Computed properties of MgHf2Ni9 (P4/mmm)

The starting structure is a calculated one from the Alexandria database (agm005865311).

r2SCAN: meta-GGA DFT (VASP), gave the structure
PBEsol: plane-wave DFT (VASP), relaxed for itself
PET-OMat-S: machine-learned potential, relaxed for itself
BEEF-vdW: plane-wave DFT (VASP), at the r2SCAN geometry

Computing times, on virtual CPUs of a shared Intel Xeon server
Method | k-points | One run
r2SCAN (VASP) | 9×9×3 | not given
r2SCAN (GPAW) | 9×9×3 | 11 min on 8 CPUs
PBEsol (VASP) | 9×9×3 | not given
BEEF-vdW (VASP) | 9×9×3 | not given
PET-OMat-S | n/a | under 1 s on 1 CPU
PBEsol+DMFT (w2dynamics) | 10×10×4 | not given
One run is the wall time to compute the 12-atom cell from scratch, at fixed geometry with those k-points, plus any analysis of its bands, orbitals and charges, which differs between methods. DMFT's k-points and times are for primitive cells, which can have fewer atoms, and one run covers its bands and all the iterations of its loop.

r2SCAN tends to overstate a metal's moments. BEEF-vdW is a GGA with nonlocal correlation for dispersion forces, fitted with surface chemistry in mind. The density of states is a broadened average over interpolated bands, and can be 20% or more from the value at the Fermi level itself. The spins were started parallel, and another order may lie lower.

Property | r2SCAN | PBEsol | PET-OMat-S | BEEF-vdW
Formation energy (eV/atom) | −0.362 | −0.394 | −0.386 | n/a
Spin moment per atom (μB) | 0.09 | 0.07 | n/a | 0.07
Volume per atom (Å³) | 12.25 | 12.12 | 12.56 | n/a
Bulk modulus (GPa) | n/a | n/a | 161 | n/a
Density of states within 0.4 eV of E_F (states/eV per atom) | 0.57 | 0.87 | n/a | 0.80

It has no band gap in r2SCAN, and the states at the Fermi level are mainly Ni d. Dynamical mean-field theory (PBEsol+DMFT in w2dynamics; U = 8.5 eV and J = 0.93 eV on Ni d) describes the paramagnet at 600 K. Such results depend on U and J. The paramagnet is a Fermi liquid. It has a mass enhancement of 1.7 and no large unscreened d moment.

At 0 K, PET-OMat-S finds no imaginary vibration in a supercell of 48 atoms.

The crystal is tetragonal, P4/mmm (No. 123), with a = 3.668 Å, c = 10.922 Å. Its sites are Mg 1a (0, 0, 0); Ni 1c (1/2, 1/2, 0), 2e (0, 1/2, 1/2), 2h (1/2, 1/2, 0.3321), 4i (0, 1/2, 0.1616); Hf 2g (0, 0, 0.3282).